Crystal record: MoTa2W3 (P-3m1)

MoTa2W3 was modelled from TiTa2W3 (P-3m1; itself made from Ta by substitution) by replacing Ti by Mo.

Our DFT code relaxed the cell in r2SCAN, with our DFT code's soft PAW datasets, plane waves to 500 eV, Gaussian smearing of 0.1 eV. A copy was also relaxed with PBEsol (our DFT code).

Computing times, on virtual CPUs of a shared AMD EPYC server
Method | k-points | One run
r2SCAN (our DFT code) | 10×10×8 | 62 s on 1 CPU
PBEsol (our DFT code) | 10×10×8 | 33 s on 1 CPU
SCAN+rVV10 (VASP) | 10×10×8 | not given
r2SCAN+SOC (our DFT code) | 10×10×8 | 64 s on 2 CPUs
HSE06 (our DFT code) | 8×8×7 | 42 s on 6 CPUs
PBEsol+DMFT (w2dynamics) | 12×12×8 | not given
One run is the wall time to compute the 6-atom cell from scratch, at fixed geometry with those k-points, plus any analysis of its bands, orbitals and charges, which differs between methods. DMFT's k-points and times are for primitive cells, which can have fewer atoms, and one run covers its bands and all the iterations of its loop.

The plasma energy is the unscreened one, from the bands' slopes on the Fermi surface, which was sampled on a fine grid of its own, and not on the k-mesh. It is not the plasmon's energy, which is shifted by transitions between bands. Among metals that have been measured, Drude fits to optical data mostly come within 10% of such values for simple and noble metals. They are up to about 40% lower for transition metals and their compounds, and lower still for strongly correlated ones. The mean over directions is a root mean square. Spin-orbit coupling can matter with Ta and W: in tests on metals with 5d elements, it lowered the plasma energy by 5% typically and 17% at most. The resistivity is only the part that phonons cause in a perfect, ordered crystal, by the Boltzmann equation with harmonic phonons and no thermal expansion. In tests, half of 74 compounds measured 1.1 to 2 times r2SCAN's value, or 1.2 to 2.1 times PBEsol's, in part from their defects. A quarter measured more, carbides often several times as much, and a few about a third less than was computed. Spin-orbit coupling is left out, and can matter with Ta or W: in tests with Ta, W, Re, Ir and Pt, leaving it out put the resistivity 4 to 36% low. The mean over directions is the inverse of the mean conductivity, and is near a polycrystal's value.

The crystal is trigonal (P-3m1). Its primitive cell in extended XYZ format, in Å:
6
Lattice="4.5222 0 0 -2.2611 3.9164 0 0 0 5.5626" pbc="T T T"
Mo 0 0 0
Ta 2.261 1.305 0.915
Ta 0 2.611 4.648
W 2.261 1.305 3.68
W 0 0 2.781
W 0 2.611 1.883

At 0 K, r2SCAN finds no imaginary vibration in a supercell of 108 atoms.

Formation energy (eV/atom): r2SCAN gives −0.122, PBEsol gives −0.121
Volume per atom (Å³): r2SCAN gives 16.42, PBEsol gives 16.15
Resistivity from phonons at 300 K (mean over directions), in μΩ cm: r2SCAN gives 4.3, PBEsol gives 3.9
Drude plasma energy (mean over directions), in eV: r2SCAN gives 7.07, PBEsol gives 7.37

It has no band gap in r2SCAN. It has none in HSE06 either. Dynamical mean-field theory (PBEsol+DMFT in w2dynamics; U = 3.2 eV and J = 0.53 eV on Mo d) describes the paramagnet at 600 K. Such results depend on U and J. The paramagnet is a Fermi liquid. It has a mass enhancement of 1.0 and no large unscreened d moment.